Computed properties of Ni2AuInBi (P3m1)

The starting structure is that of Ni2In3 (P-3m1), with 1/3 of the In replaced by Bi and 1/3 of the In replaced by Au in one ordered arrangement.

Structure relaxed by PBEsol in the program VASP. Relaxed separately: the machine-learned potential SevenNet-0.

Computing times, on virtual CPUs of a shared server
Method | k-points | One run
PBEsol (VASP) | 9×9×7 | 80 s on 1 CPU
SevenNet-0 | n/a | under 1 s on 1 CPU
One run is the wall time to compute the 5-atom cell from scratch, at fixed geometry with those k-points, plus any analysis of its bands, orbitals and charges, which differs between methods.

The density of states is a broadened average over interpolated bands, and can be 20% or more from the value at the Fermi level itself. The properties listed below are for a state with no moment on Ni.

Trigonal, P3m1 (No. 156), with a = 4.361 Å, c = 5.389 Å
Ni 1b (1/3, 2/3, 0.842), 1a (0, 0, 0.170)
In 1a (0, 0, 0.685)
Au 1c (2/3, 1/3, 0.969)
Bi 1b (1/3, 2/3, 0.334)

Property | Method and value
Formation energy (eV/atom) | PBEsol gives −0.077, SevenNet-0 gives −0.044
Volume per atom (Å³) | PBEsol gives 17.75, SevenNet-0 gives 18.86
Bulk modulus (GPa) | PBEsol gives 115, SevenNet-0 gives 95
Density of states at E_F (states/eV per atom) | PBEsol gives 0.38
Shear modulus (GPa) | PBEsol gives 37, SevenNet-0 gives 17
Debye temperature from elasticity (K) | PBEsol gives 226, SevenNet-0 gives 158
Highest phonon at Γ (cm⁻¹) | PBEsol gives 196, SevenNet-0 gives 169

It has no band gap in PBEsol, and the states at the Fermi level are mainly Ni d.

At 0 K, PBEsol finds no imaginary vibration at the zone centre.